Relaxed structures: ZnGeP2

In ZnGeP2, one Zn atom in 8 was replaced by Cr, Mo or Ru. All runs used one cell of 32 atoms, in which the atoms and the lattice relaxed.

Cr substituting for Zn in ZnGeP2 (I-42d), 1 in 8, spin-polarized, relaxed in r2SCAN (VASP):
{"group": "I-4", "cell": {"a": 7.718, "c": 21.451}, "sites": [["Cr", "2b", 0, 0, 0.5], ["Ge", "4e", 0, 0, 0.2503], ["Ge", "4f", 0, 0.5, 0.5003], ["Ge", "8g", 0.2491, 0.7501, 0.1252], ["P", "8g", 0.0014, 0.7527, 0.1878], ["P", "8g", 0.0021, 0.2539, 0.4373], ["P", "8g", 0.0027, 0.752, 0.6874], ["P", "8g", 0.0028, 0.2519, 0.9375], ["Zn", "2a", 0, 0, 0], ["Zn", "2c", 0, 0.5, 0.25], ["Zn", "2d", 0, 0.5, 0.75], ["Zn", "8g", 0.2488, 0.7495, 0.875]]}

Cr substituting for Zn in ZnGeP2 (I-42d), 1 in 8, spin-polarized, relaxed in PBEsol (GPAW):
{"group": "I-4", "cell": {"a": 7.694, "c": 21.438}, "sites": [["Cr", "2b", 0, 0, 0.5], ["Ge", "4e", 0, 0, 0.2499], ["Ge", "4f", 0, 0.5, 0.5005], ["Ge", "8g", 0.2495, 0.25, 0.3749], ["P", "8g", 0.0001, 0.2497, 0.1875], ["P", "8g", 0.0002, 0.2494, 0.4382], ["P", "8g", 0.0008, 0.7506, 0.6875], ["P", "8g", 0.0011, 0.2502, 0.9374], ["Zn", "2a", 0, 0, 0], ["Zn", "2c", 0, 0.5, 0.25], ["Zn", "2d", 0, 0.5, 0.75], ["Zn", "8g", 0.2491, 0.2506, 0.625]]}

Mo substituting for Zn in ZnGeP2 (I-42d), 1 in 8, relaxed in r2SCAN (VASP):
{"group": "I-4", "cell": {"a": 7.702, "c": 21.543}, "sites": [["Ge", "4e", 0, 0, 0.25], ["Ge", "4f", 0, 0.5, 0.5013], ["Ge", "8g", 0.2488, 0.7501, 0.126], ["Mo", "2b", 0, 0, 0.5], ["P", "8g", 0.0005, 0.2482, 0.1877], ["P", "8g", 0.0017, 0.2473, 0.4382], ["P", "8g", 0.0026, 0.7517, 0.688], ["P", "8g", 0.0036, 0.2515, 0.937], ["Zn", "2a", 0, 0, 0], ["Zn", "2c", 0, 0.5, 0.25], ["Zn", "2d", 0, 0.5, 0.75], ["Zn", "8g", 0.2473, 0.2524, 0.6251]]}

Mo substituting for Zn in ZnGeP2 (I-42d), 1 in 8, relaxed in PBEsol (GPAW):
{"group": "I-4", "cell": {"a": 7.685, "c": 21.535}, "sites": [["Ge", "4e", 0, 0, 0.2498], ["Ge", "4f", 0, 0.5, 0.5014], ["Ge", "8g", 0.249, 0.7495, 0.126], ["Mo", "2b", 0, 0, 0.5], ["P", "8g", 0.0002, 0.7548, 0.4383], ["P", "8g", 0.0007, 0.7502, 0.6881], ["P", "8g", 0.0025, 0.2501, 0.1876], ["P", "8g", 0.0025, 0.2497, 0.937], ["Zn", "2a", 0, 0, 0], ["Zn", "2c", 0, 0.5, 0.25], ["Zn", "2d", 0, 0.5, 0.75], ["Zn", "8g", 0.2469, 0.2528, 0.625]]}

Ru substituting for Zn in ZnGeP2 (I-42d), 1 in 8, relaxed in r2SCAN (VASP):
{"group": "I-4", "cell": {"a": 7.726, "c": 21.247}, "sites": [["Ge", "4e", 0, 0, 0.2488], ["Ge", "4f", 0, 0.5, 0.5007], ["Ge", "8g", 0.2467, 0.2488, 0.3762], ["P", "8g", 0.0015, 0.7573, 0.4419], ["P", "8g", 0.0016, 0.7497, 0.1864], ["P", "8g", 0.0032, 0.753, 0.6878], ["P", "8g", 0.0034, 0.2522, 0.9373], ["Ru", "2b", 0, 0, 0.5], ["Zn", "2a", 0, 0, 0], ["Zn", "2c", 0, 0.5, 0.25], ["Zn", "2d", 0, 0.5, 0.75], ["Zn", "8g", 0.247, 0.2507, 0.6246]]}

Ru substituting for Zn in ZnGeP2 (I-42d), 1 in 8, relaxed in PBEsol (GPAW):
{"group": "I-4", "cell": {"a": 7.71, "c": 21.239}, "sites": [["Ge", "4e", 0, 0, 0.2487], ["Ge", "4f", 0, 0.5, 0.5005], ["Ge", "8g", 0.2459, 0.2486, 0.3763], ["P", "8g", 0.0001, 0.252, 0.1863], ["P", "8g", 0.0015, 0.7515, 0.6878], ["P", "8g", 0.0022, 0.2505, 0.9374], ["P", "8g", 0.0039, 0.7592, 0.4418], ["Ru", "2b", 0, 0, 0.5], ["Zn", "2a", 0, 0, 0], ["Zn", "2c", 0, 0.5, 0.25], ["Zn", "2d", 0, 0.5, 0.75], ["Zn", "8g", 0.247, 0.2512, 0.6245]]}
